Relaxed structures: Ge3Si3N8

One point defect at a time was put into Ge3Si3N8: N vacancy (site 8 of 8); Ge vacancy (site 1 of 3); Ge vacancy (site 2 of 3). The perfect cell has 28 atoms. Its lattice was held, and the atoms relaxed.

A neutral Ge vacancy (site 1 of 3) in Ge3Si3N8 (Pm), 28-atom cell, spin-polarized, relaxed in PBEsol (GPAW):
27
Lattice="0 -6.0125 0 7.909 0 -0.0018 3.9529 3.0063 6.7876" pbc="T T T"
N 5.394 -3.005 0.164
N 5.394 -0.001 0.164
Si 5.381 -4.509 1.079
Si 5.399 -1.503 1.111
Ge 2.316 -1.503 1.551
N 6.816 -4.509 2.087
N 6.796 -1.503 2.134
N 4.082 -4.509 2.24
N 4.051 -1.503 2.21
N 1.572 -3.039 2.252
N 1.572 0.033 2.252
Ge 7.696 -3.007 2.72
Ge 7.696 0.001 2.72
Ge 4.172 -1.503 4.057
Ge 4.118 1.503 4.086
N 5.025 -3.01 4.641
N 7.867 -3.032 4.573
N 5.025 0.004 4.641
N 7.867 0.025 4.573
N 10.314 -1.503 4.728
N 10.329 1.503 4.815
Si 9.492 -3.013 5.191
Si 9.492 0.007 5.191
Si 6.471 -2.986 5.632
Si 6.471 -0.021 5.632
N 6.506 -1.503 6.496
N 6.452 1.503 6.507

A neutral Ge vacancy (site 2 of 3) in Ge3Si3N8 (Pm), 28-atom cell, spin-polarized, relaxed in PBEsol (GPAW):
27
Lattice="0 -6.0125 0 7.909 0 -0.0018 3.9529 3.0063 6.7876" pbc="T T T"
N 5.436 -3.006 0.201
N 5.436 0 0.201
Si 5.437 -4.509 1.131
Si 5.394 -1.503 1.126
Ge 2.287 -1.503 1.537
Ge 2.329 -4.509 1.652
N 6.838 -4.509 2.139
N 1.43 -2.997 2.112
N 1.43 -0.009 2.112
N 4.073 -4.509 2.191
N 4.007 -1.503 2.188
N 6.788 -1.503 2.155
Ge 7.623 -3 2.79
Ge 7.623 -0.006 2.79
Ge 4.138 -1.503 4.047
N 7.904 -2.974 4.608
N 5.132 -2.933 4.557
N 5.132 -0.073 4.557
N 7.904 -0.033 4.608
N 10.231 1.503 4.739
N 10.337 -1.503 4.779
Si 9.546 -3.015 5.229
Si 9.546 0.009 5.229
Si 6.48 -2.996 5.6
Si 6.48 -0.01 5.6
N 6.458 1.503 6.493
N 6.447 -1.503 6.567
